Relaxed structures: Zr5Ge3

The amount of Sn in Zr5Ge3 was varied, by putting it in place of one Ge atom in cells of 32 and 16 atoms. In each cell the atoms and the lattice relaxed.

Zr5Ge3 (P63/mcm), relaxed in PBEsol (VASP):
{"group": "P6_3/mcm", "cell": {"a": 8.016, "c": 5.552}, "sites": [["Ge", "6g", 0, 0.3885, 0.75], ["Zr", "4d", "1/3", "2/3", 0], ["Zr", "6g", 0, 0.2535, 0.25]]}

Sn substituting for Ge in Zr5Ge3 (P63/mcm), 8.33% Sn, relaxed in PBEsol (VASP):
{"group": "Amm2", "cell": {"a": 11.162, "b": 13.968, "c": 8.029}, "sites": [["Ge", "2a", 0, 0, 0.3891], ["Ge", "4c", 0.2515, 0, 0.6103], ["Ge", "4d", 0, 0.1941, 0.8061], ["Ge", "4e", 0.5, 0.1946, 0.8039], ["Ge", "8f", 0.2488, 0.1936, 0.1946], ["Sn", "2b", 0.5, 0, 0.3913], ["Zr", "2a", 0, 0, 0.7472], ["Zr", "2b", 0.5, 0, 0.7577], ["Zr", "4c", 0.2445, 0, 0.2506], ["Zr", "4d", 0, 0.1275, 0.1275], ["Zr", "4e", 0.5, 0.1305, 0.1219], ["Zr", "8f", 0.1243, 0.1665, 0.5004], ["Zr", "8f", 0.2492, 0.1273, 0.872], ["Zr", "8f", 0.3732, 0.1702, 0.5015]]}

Sn substituting for Ge in Zr5Ge3 (P63/mcm), 16.7% Sn, relaxed in PBEsol (VASP):
16
Lattice="0 0 5.5853 8.0487 0 0 -4.0243 7.0431 0" pbc="T T T"
Zr 4.039 2.393 0.011
Zr 0.015 4.65 0.011
Zr 1.971 0 1.396
Ge 4.904 0 1.396
Zr 7.01 1.802 1.396
Ge 1.566 2.717 1.396
Ge -2.459 4.326 1.396
Zr 2.985 5.241 1.396
Zr 4.039 2.393 2.782
Zr 0.015 4.65 2.782
Sn 3.154 0 4.189
Zr 6.113 0 4.189
Zr 0.992 1.849 4.189
Ge 6.478 2.733 4.189
Ge 2.453 4.31 4.189
Zr 5.016 5.194 4.189

Sn substituting for Ge in Zr5Ge3 (P63/mcm), 16.7% Sn, relaxed in r2SCAN (GPAW):
16
Lattice="0 0 5.6406 8.1114 0 0 -4.0557 7.0973 0" pbc="T T T"
Zr 4.071 2.412 0.011
Zr 0.015 4.686 0.011
Zr 1.994 0 1.41
Ge 4.951 0 1.41
Zr 7.062 1.821 1.41
Ge 1.573 2.731 1.41
Ge -2.482 4.366 1.41
Zr 3.006 5.276 1.41
Zr 4.071 2.412 2.809
Zr 0.015 4.686 2.809
Sn 3.172 0 4.23
Zr 6.153 0 4.23
Zr 1.002 1.869 4.23
Ge 6.532 2.746 4.23
Ge 2.477 4.351 4.23
Zr 5.058 5.228 4.23
